Relaxed structures: Cu3SbSe4

In Cu3SbSe4, one Sb atom in 4 was replaced by As, Mo or Bi. All runs used one cell of 32 atoms, in which the atoms and the lattice relaxed.

Cu3SbSe4 (I-42m), relaxed in BEEF-vdW (VASP):
{"group": "I-42m", "cell": {"a": 5.777, "c": 11.538}, "sites": [["Cu", "2a", 0, 0, 0], ["Cu", "4d", 0, 0.5, 0.25], ["Sb", "2b", 0, 0, 0.5], ["Se", "8i", 0.2344, 0.2344, 0.8667]]}

As substituting for Sb in Cu3SbSe4 (I-42m), 1 in 4, relaxed in r2SCAN (VASP):
{"group": "I-4m2", "cell": {"a": 7.974, "c": 22.489}, "sites": [["As", "2a", 0, 0, 0], ["Cu", "4e", 0, 0, 0.2523], ["Cu", "4f", 0, 0.5, 0.5005], ["Cu", "16j", 0.2459, 0.2478, 0.8765], ["Sb", "2b", 0, 0, 0.5], ["Sb", "2c", 0, 0.5, 0.25], ["Sb", "2d", 0, 0.5, 0.75], ["Se", "8i", 0, 0.2324, 0.1838], ["Se", "8i", 0, 0.2371, 0.6814], ["Se", "8i", 0, 0.2555, 0.9368], ["Se", "8i", 0, 0.2661, 0.433]]}

As substituting for Sb in Cu3SbSe4 (I-42m), 1 in 4, relaxed in PBEsol (VASP):
{"group": "I-4m2", "cell": {"a": 7.929, "c": 22.318}, "sites": [["As", "2a", 0, 0, 0], ["Cu", "4e", 0, 0, 0.2523], ["Cu", "4f", 0, 0.5, 0.5009], ["Cu", "16j", 0.2465, 0.2476, 0.8764], ["Sb", "2b", 0, 0, 0.5], ["Sb", "2c", 0, 0.5, 0.25], ["Sb", "2d", 0, 0.5, 0.75], ["Se", "8i", 0, 0.2284, 0.1831], ["Se", "8i", 0, 0.2335, 0.6806], ["Se", "8i", 0, 0.2587, 0.9361], ["Se", "8i", 0, 0.2702, 0.4324]]}

As substituting for Sb in Cu3SbSe4 (I-42m), 1 in 4, relaxed in BEEF-vdW (VASP):
{"group": "I-4m2", "cell": {"a": 8.137, "c": 22.952}, "sites": [["As", "2a", 0, 0, 0], ["Cu", "4e", 0, 0, 0.2522], ["Cu", "4f", 0, 0.5, 0.5007], ["Cu", "16j", 0.2461, 0.2477, 0.8765], ["Sb", "2b", 0, 0, 0.5], ["Sb", "2c", 0, 0.5, 0.25], ["Sb", "2d", 0, 0.5, 0.75], ["Se", "8i", 0, 0.2327, 0.1838], ["Se", "8i", 0, 0.2371, 0.6816], ["Se", "8i", 0, 0.2556, 0.9368], ["Se", "8i", 0, 0.2659, 0.4333]]}

Mo substituting for Sb in Cu3SbSe4 (I-42m), 1 in 4, relaxed in r2SCAN (VASP):
{"group": "I-4m2", "cell": {"a": 7.987, "c": 22.401}, "sites": [["Cu", "4e", 0, 0, 0.2539], ["Cu", "4f", 0, 0.5, 0.5005], ["Cu", "16j", 0.2461, 0.2476, 0.1241], ["Mo", "2a", 0, 0, 0], ["Sb", "2b", 0, 0, 0.5], ["Sb", "2c", 0, 0.5, 0.25], ["Sb", "2d", 0, 0.5, 0.75], ["Se", "8i", 0, 0.2286, 0.1845], ["Se", "8i", 0, 0.2395, 0.6802], ["Se", "8i", 0, 0.2453, 0.9392], ["Se", "8i", 0, 0.2663, 0.4335]]}

Mo substituting for Sb in Cu3SbSe4 (I-42m), 1 in 4, relaxed in PBEsol (VASP):
{"group": "I-4m2", "cell": {"a": 7.935, "c": 22.193}, "sites": [["Cu", "4e", 0, 0, 0.2544], ["Cu", "4f", 0, 0.5, 0.5012], ["Cu", "16j", 0.2458, 0.2477, 0.1239], ["Mo", "2a", 0, 0, 0], ["Sb", "2b", 0, 0, 0.5], ["Sb", "2c", 0, 0.5, 0.25], ["Sb", "2d", 0, 0.5, 0.75], ["Se", "8i", 0, 0.2257, 0.1841], ["Se", "8i", 0, 0.2371, 0.6792], ["Se", "8i", 0, 0.2464, 0.9389], ["Se", "8i", 0, 0.2694, 0.4331]]}

Mo substituting for Sb in Cu3SbSe4 (I-42m), 1 in 4, relaxed in BEEF-vdW (VASP):
{"group": "I-4m2", "cell": {"a": 8.152, "c": 22.839}, "sites": [["Cu", "4e", 0, 0, 0.2542], ["Cu", "4f", 0, 0.5, 0.0006], ["Cu", "16j", 0.2457, 0.2483, 0.1244], ["Mo", "2a", 0, 0, 0], ["Sb", "2b", 0, 0, 0.5], ["Sb", "2c", 0, 0.5, 0.25], ["Sb", "2d", 0, 0.5, 0.75], ["Se", "8i", 0, 0.229, 0.1848], ["Se", "8i", 0, 0.241, 0.6803], ["Se", "8i", 0, 0.2423, 0.9401], ["Se", "8i", 0, 0.2646, 0.4336]]}

Bi substituting for Sb in Cu3SbSe4 (I-42m), 1 in 4, relaxed in r2SCAN (VASP):
{"group": "I-4m2", "cell": {"a": 8.025, "c": 22.701}, "sites": [["Bi", "2a", 0, 0, 0], ["Cu", "4e", 0, 0, 0.2467], ["Cu", "4f", 0, 0.5, 0.0002], ["Cu", "16j", 0.2467, 0.2494, 0.6255], ["Sb", "2b", 0, 0, 0.5], ["Sb", "2c", 0, 0.5, 0.25], ["Sb", "2d", 0, 0.5, 0.75], ["Se", "8i", 0, 0.2294, 0.6857], ["Se", "8i", 0, 0.2367, 0.1816], ["Se", "8i", 0, 0.2653, 0.4332], ["Se", "8i", 0, 0.2783, 0.93]]}

Bi substituting for Sb in Cu3SbSe4 (I-42m), 1 in 4, relaxed in PBEsol (VASP):
{"group": "I-4m2", "cell": {"a": 7.971, "c": 22.512}, "sites": [["Bi", "2a", 0, 0, 0], ["Cu", "4e", 0, 0, 0.2467], ["Cu", "4f", 0, 0.5, 0.0008], ["Cu", "16j", 0.2465, 0.2492, 0.6257], ["Sb", "2b", 0, 0, 0.5], ["Sb", "2c", 0, 0.5, 0.25], ["Sb", "2d", 0, 0.5, 0.75], ["Se", "8i", 0, 0.2259, 0.6848], ["Se", "8i", 0, 0.2332, 0.1808], ["Se", "8i", 0, 0.2682, 0.4324], ["Se", "8i", 0, 0.2804, 0.9297]]}

Bi substituting for Sb in Cu3SbSe4 (I-42m), 1 in 4, relaxed in BEEF-vdW (VASP):
{"group": "I-4m2", "cell": {"a": 8.185, "c": 23.169}, "sites": [["Bi", "2a", 0, 0, 0], ["Cu", "4e", 0, 0, 0.2468], ["Cu", "4f", 0, 0.5, 0.0004], ["Cu", "16j", 0.2466, 0.2496, 0.6257], ["Sb", "2b", 0, 0, 0.5], ["Sb", "2c", 0, 0.5, 0.25], ["Sb", "2d", 0, 0.5, 0.75], ["Se", "8i", 0, 0.2299, 0.6858], ["Se", "8i", 0, 0.237, 0.1818], ["Se", "8i", 0, 0.2644, 0.4333], ["Se", "8i", 0, 0.277, 0.9303]]}
